Crystal record: Cs2Na2NiPdSe4 (Pmm2)

Cs2Na2NiPdSe4 was built from CsKPdSe2 (Imm2) by replacing K by Tl, then making a 1 + 1 superlattice of Pd and Ni (010) planes (on the ordered crystal's own axes), then replacing Tl by Na.

Method
Structure relaxed by r2SCAN in our DFT code. Relaxed separately: the hybrid HSE06 (our DFT code) and PBEsol (our DFT code).

Computing times, on virtual CPUs of a shared AMD EPYC server
Method | k-points | One run
r2SCAN (our DFT code) | 7×3×3 | 81 s on 1 CPU
r2SCAN (GPAW) | 7×3×3 | not given
PBEsol (our DFT code) | 7×3×3 | 45 s on 1 CPU
r2SCAN+rVV10 (our DFT code) | 7×3×3 | 56 s on 1 CPU
MGGAC (VASP) | 7×3×3 | not given
CAM-B3LYP (VASP) | 4×2×2 | not given
HSE06 (our DFT code) | 4×2×2 | 2 min on 1 CPU
One run is the wall time to compute the 10-atom cell from scratch, at fixed geometry with those k-points, plus any analysis of its bands, orbitals and charges, which differs between methods. Semilocal runs correct the energies, forces and stresses of HSE06 (our DFT code) for a coarse k-mesh, and a single run's time leaves them out.

A machine-learned potential finds that this structure, once disturbed, distorts and gains at least 59 meV per atom. The properties listed below are for a state with no moment on Ni. The HSE06 k-mesh is coarse, which can put its gap about 0.1 eV off.

Properties
Band gap (eV): r2SCAN gives 0.57, HSE06 gives 1.43, PBEsol gives 0.30
Formation energy (eV/atom): r2SCAN gives −0.866, HSE06 gives −0.887, PBEsol gives −0.733
Volume per atom (Å³): r2SCAN gives 28.74, HSE06 gives 28.81, PBEsol gives 27.46
Harmonic-mean electron mass (m_e): r2SCAN gives 0.621, HSE06 gives 0.547, PBEsol gives 0.571

In r2SCAN the gap is indirect; the valence edge is mainly Ni d; the conduction edge is mainly Se p and Pd d. CAM-B3LYP typically makes a semiconductor's gap 2.5 eV too wide. The hybrid CAM-B3LYP in the program VASP disagrees on the band gap, giving 3.85 eV.

Stability
At 0 K, PBEsol finds it unstable, with imaginary vibration at the zone centre (down to 45i cm⁻¹).

Structure
data_Cs2Na2NiPdSe4
_symmetry_space_group_name_H-M 'Pmm2'
_symmetry_Int_Tables_number 25
_cell_length_a 3.697
_cell_length_b 7.877
_cell_length_c 9.867
_cell_angle_alpha 90
_cell_angle_beta 90
_cell_angle_gamma 90
loop_
_atom_site_label
_atom_site_fract_x
_atom_site_fract_y
_atom_site_fract_z
Na1 0 0 0.4122
Na2 0.5 0.5 0.9265
Se1 0 0.193 0.6778
Se2 0.5 0.2894 0.1861
Ni1 0.5 0 0.6775
Pd1 0 0.5 0.1854
Cs1 0 0 0.9967
Cs2 0.5 0.5 0.506